Relaxed structures: Sr3V2O7

In Sr3V2O7, every V atom was replaced by Mn, Mo or Hf. Each began in the structure of Sr3V2O7, and the atoms and the lattice relaxed within its symmetry.

Sr3V2O7 (I4/mmm), relaxed in revPBE (SIESTA):
{"group": "I4/mmm", "cell": {"a": 3.869, "c": 20.621}, "sites": [["O", "2a", 0, 0, 0], ["O", "4e", 0, 0, 0.192], ["O", "8g", 0, 0.5, 0.0947], ["Sr", "2b", 0, 0, 0.5], ["Sr", "4e", 0, 0, 0.3154], ["V", "4e", 0, 0, 0.0948]]}

Sr3Mn2O7 (I4/mmm), spin-polarized, relaxed in PBEsol (VASP):
{"group": "I4/mmm", "cell": {"a": 3.789, "c": 19.923}, "sites": [["Mn", "4e", 0, 0, 0.0971], ["O", "2a", 0, 0, 0], ["O", "4e", 0, 0, 0.1918], ["O", "8g", 0, 0.5, 0.0955], ["Sr", "2b", 0, 0, 0.5], ["Sr", "4e", 0, 0, 0.3171]]}

Sr3Mn2O7 (I4/mmm), spin-polarized, relaxed in r2SCAN (VASP):
{"group": "I4/mmm", "cell": {"a": 3.808, "c": 20.067}, "sites": [["Mn", "4e", 0, 0, 0.0965], ["O", "2a", 0, 0, 0], ["O", "4e", 0, 0, 0.1912], ["O", "8g", 0, 0.5, 0.0953], ["Sr", "2b", 0, 0, 0.5], ["Sr", "4e", 0, 0, 0.3169]]}

Sr3Mn2O7 (I4/mmm), spin-polarized, relaxed in revPBE (SIESTA):
{"group": "I4/mmm", "cell": {"a": 3.876, "c": 20.382}, "sites": [["Mn", "4e", 0, 0, 0.0971], ["O", "2a", 0, 0, 0], ["O", "4e", 0, 0, 0.1913], ["O", "8g", 0, 0.5, 0.0954], ["Sr", "2b", 0, 0, 0.5], ["Sr", "4e", 0, 0, 0.3176]]}

Sr3Mo2O7 (I4/mmm), unstable to distortion according to a learned potential, relaxed in PBEsol (VASP):
{"group": "I4/mmm", "cell": {"a": 3.949, "c": 20.369}, "sites": [["Mo", "4e", 0, 0, 0.0962], ["O", "2a", 0, 0, 0], ["O", "4e", 0, 0, 0.1961], ["O", "8g", 0, 0.5, 0.0962], ["Sr", "2b", 0, 0, 0.5], ["Sr", "4e", 0, 0, 0.3146]]}

Sr3Mo2O7 (I4/mmm), unstable to distortion according to a learned potential, relaxed in r2SCAN (VASP):
{"group": "I4/mmm", "cell": {"a": 3.972, "c": 20.505}, "sites": [["Mo", "4e", 0, 0, 0.0959], ["O", "2a", 0, 0, 0], ["O", "4e", 0, 0, 0.1958], ["O", "8g", 0, 0.5, 0.096], ["Sr", "2b", 0, 0, 0.5], ["Sr", "4e", 0, 0, 0.3146]]}

Sr3Mo2O7 (I4/mmm), unstable to distortion according to a learned potential, relaxed in revPBE (SIESTA):
{"group": "I4/mmm", "cell": {"a": 4.019, "c": 20.811}, "sites": [["Mo", "4e", 0, 0, 0.0959], ["O", "2a", 0, 0, 0], ["O", "4e", 0, 0, 0.1953], ["O", "8g", 0, 0.5, 0.0959], ["Sr", "2b", 0, 0, 0.5], ["Sr", "4e", 0, 0, 0.3146]]}

Sr3Hf2O7 (I4/mmm), unstable to distortion according to a learned potential, relaxed in PBEsol (VASP):
{"group": "I4/mmm", "cell": {"a": 4.086, "c": 20.78}, "sites": [["Hf", "4e", 0, 0, 0.0996], ["O", "2a", 0, 0, 0], ["O", "4e", 0, 0, 0.1986], ["O", "8g", 0, 0.5, 0.0978], ["Sr", "2b", 0, 0, 0.5], ["Sr", "4e", 0, 0, 0.3138]]}

Sr3Hf2O7 (I4/mmm), unstable to distortion according to a learned potential, relaxed in revPBE (SIESTA):
{"group": "I4/mmm", "cell": {"a": 4.16, "c": 21.218}, "sites": [["Hf", "4e", 0, 0, 0.0994], ["O", "2a", 0, 0, 0], ["O", "4e", 0, 0, 0.1978], ["O", "8g", 0, 0.5, 0.0978], ["Sr", "2b", 0, 0, 0.5], ["Sr", "4e", 0, 0, 0.3135]]}

Sr3Mo2O7 (I4/mmm), held on the lattice of Sr3V2O7, relaxed in PBEsol (VASP):
{"group": "I4/mmm", "cell": {"a": 3.795, "c": 20.192}, "sites": [["Mo", "4e", 0, 0, 0.0972], ["O", "2a", 0, 0, 0], ["O", "4e", 0, 0, 0.1976], ["O", "8g", 0, 0.5, 0.097], ["Sr", "2b", 0, 0, 0.5], ["Sr", "4e", 0, 0, 0.3132]]}

Sr3Mo2O7 (I4/mmm), held on the lattice of Sr3V2O7, relaxed in r2SCAN (VASP):
{"group": "I4/mmm", "cell": {"a": 3.814, "c": 20.324}, "sites": [["Mo", "4e", 0, 0, 0.0971], ["O", "2a", 0, 0, 0], ["O", "4e", 0, 0, 0.1974], ["O", "8g", 0, 0.5, 0.0968], ["Sr", "2b", 0, 0, 0.5], ["Sr", "4e", 0, 0, 0.3132]]}

Sr3Mo2O7 (I4/mmm), held on the lattice of Sr3V2O7, relaxed in revPBE (SIESTA):
{"group": "I4/mmm", "cell": {"a": 3.869, "c": 20.619}, "sites": [["Mo", "4e", 0, 0, 0.0969], ["O", "2a", 0, 0, 0], ["O", "4e", 0, 0, 0.197], ["O", "8g", 0, 0.5, 0.0967], ["Sr", "2b", 0, 0, 0.5], ["Sr", "4e", 0, 0, 0.313]]}
